Dy2MnSbO7 (Imma)

The starting structure is Materials Project mp-1225344.

VASP relaxed the atoms and the lattice in PBE+U, with PBE PAW potentials (O, Mn_pv, Sb, Dy_3), a 520 eV cutoff, Gaussian smearing of 0.05 eV, U = 3.9 eV on Mn d and 4×4×4 k-points along the computed cell's own vectors. r2SCAN was run once at that geometry, with no U, from the same starting spins. The spins are collinear and spin–orbit coupling is left out, so no moment has an orbital part. An atom's moment is the part within a sphere round it, so the atoms' moments needn't add up to the cell's. In a test, such moments on V to Ni lay typically 0.2 to 0.4 μB from measured ordered moments. In a test, a search of spin orders like the one below ended with antiparallel spins for three in four known antiferromagnets, and with parallel ones for seven in eight ferromagnets.

Computing times, on virtual CPUs of a shared Intel Xeon server
Method | k-points | Work | Runs | Total CPU time
PBE+U (VASP) | 4×4×4 | 1 cell of 22 atoms, relaxed | 3 | 52 min
r2SCAN (VASP) | 4×4×4 | 1 cell of 22 atoms, fixed geometry | 1 | 37 min
A total includes any relaxation, mostly from another method's geometry, and further runs for band edges, spin states, other properties or references, whose cells and meshes can differ.

The 4f electrons of Dy are frozen in the core, as in Dy³⁺, so no computed moment includes theirs. By Hund's rules the free ion has 10 μB, from spin and orbit together, and a crystal's field can lower that. The PBE+U formation energy is against the pure elements, each relaxed by the same method but with no U on Mn. It includes the fitted corrections of Wang et al. (2021) that the Materials Project uses: −0.687 eV for each O and −1.668 eV for each Mn. In a test on known compounds, such values lay typically 0.05 eV per atom from measured enthalpies, and over 0.18 in one case of ten. It doesn't show whether the crystal is stable against other compounds.

The crystal is orthorhombic (Imma). Its 22-atom cell in fractional coordinates:
a, b, c = 7.306, 7.306, 7.306 Å; α, β, γ = 121.64°, 118.47°, 89.93°
O 0.8728 0.6228 0.25
O 0.1272 0.3772 0.75
O 0.8286 0.0786 0.75
O 0.4182 0.6682 0.75
O 0.8427 0.6659 0.7599
O 0.4059 0.0827 0.7401
O 0.8427 0.0827 0.1768
O 0.4059 0.6659 0.3232
O 0.1714 0.9214 0.25
O 0.5818 0.3318 0.25
O 0.1573 0.3341 0.2401
O 0.5941 0.9173 0.2599
O 0.1573 0.9173 0.8232
O 0.5941 0.3341 0.6768
Mn 0.5 0 0
Mn 0.5 0.5 0.5
Sb 0.5 0 0.5
Sb 0 0 0
Dy 0 0.5 0
Dy 0 0 0.5
Dy 0 0.5 0.5
Dy 0.5 0.5 0

Spin moments in μB, without the 4f electrons of Dy, in the same order of atoms:
PBE+U: 0.00 0.00 0.00 −0.10 0.01 0.01 0.01 0.01 0.00 −0.10 0.01 0.01 0.01 0.01 3.92 3.92 0.01 0.01 0.01 0.01 0.02 0.02
r2SCAN: 0.00 0.00 0.01 −0.06 0.03 0.03 0.03 0.03 0.01 −0.06 0.03 0.03 0.03 0.03 3.79 3.79 0.02 0.02 0.01 0.01 0.02 0.02

Property | Method and value
Net spin moment of the 22-atom cell, without the 4f electrons of Dy | PBE+U gives 8.00 μB, r2SCAN gives 8.00 μB
Formation energy | PBE+U gives −2.961 eV/atom
Volume | PBE+U gives 12.51 Å³ per atom

In PBE+U the state given has parallel spins, and a gap at the computed k-points. Its spins started with sizes of 5 μB on Mn. The crystal was first relaxed from a start with parallel spins, and one other pattern of signs was then tried at that geometry. The first state is the one given. The other had antiparallel spins that cancel, and lay 19 meV per atom of Mn above it. An order that wasn't tried may lie lower. The relaxation kept the symmetry of the atoms and their starting spins. Any distortions of under 0.02 Å were then averaged out.